In2GaAlSbAs3 (Pmm2)

In2GaAlSbAs3 was built from In2GaAlSb4 (Pmm2; itself made from InAlSb2 by substitution) by replacing 75% of the Sb by As in an ordered pattern.

Method
The geometry is from PBEsol (VASP, 450 eV cutoff) under symmetry constraints. Values from the machine-learned potential PET-OMat-S follow a separate relaxation.

Computing times, on virtual CPUs of a shared server
Method | k-points | One run
PBEsol (VASP) | 5×3×4 | 1.9 min on 1 CPU
PET-OMat-S | n/a | under 1 s on 1 CPU
One run is the wall time to compute the 8-atom cell from scratch, at fixed geometry with those k-points, plus any analysis of its bands, orbitals and charges, which differs between methods.

The hardness isn't simulated, but is estimated as 0.151 times the shear modulus, by Teter's empirical rule. In tests on known covalent crystals, that was typically within 20% of the measured hardness, and at times 50% off. It leaves out the hardening of real samples by alloying, dopants and other defects.

Structure
data_In2GaAlSbAs3
_symmetry_space_group_name_H-M 'Pmm2'
_symmetry_Int_Tables_number 25
_cell_length_a 4.248
_cell_length_b 8.454
_cell_length_c 5.971
_cell_angle_alpha 90
_cell_angle_beta 90
_cell_angle_gamma 90
loop_
_atom_site_label
_atom_site_fract_x
_atom_site_fract_y
_atom_site_fract_z
Al1 0 0.5 0.9926
Ga1 0 0 0.0235
In1 0.5 0.2627 0.4908
Sb1 0.5 0 0.7685
As1 0 0.2567 0.2307
As2 0.5 0.5 0.7724

Properties
Property | Method and value
Band gap (eV) | PBEsol gives 0.12
Formation energy (eV/atom) | PBEsol gives −0.209, PET-OMat-S gives −0.250
Volume per atom (Å³) | PBEsol gives 26.81, PET-OMat-S gives 28.02
Bulk modulus (GPa) | PBEsol gives 58, PET-OMat-S gives 51
Vickers hardness estimate (GPa) | PBEsol gives 4.5, PET-OMat-S gives 4.3

The PBEsol gap is so narrow that the bands may be crossed or inverted.

Stability
At 0 K, PBEsol finds no imaginary vibration at the zone centre. Its PBEsol energy of mixing from In2GaAlSb4 and In2GaAlAs4 in the Pmm2 structure is +8 meV/atom.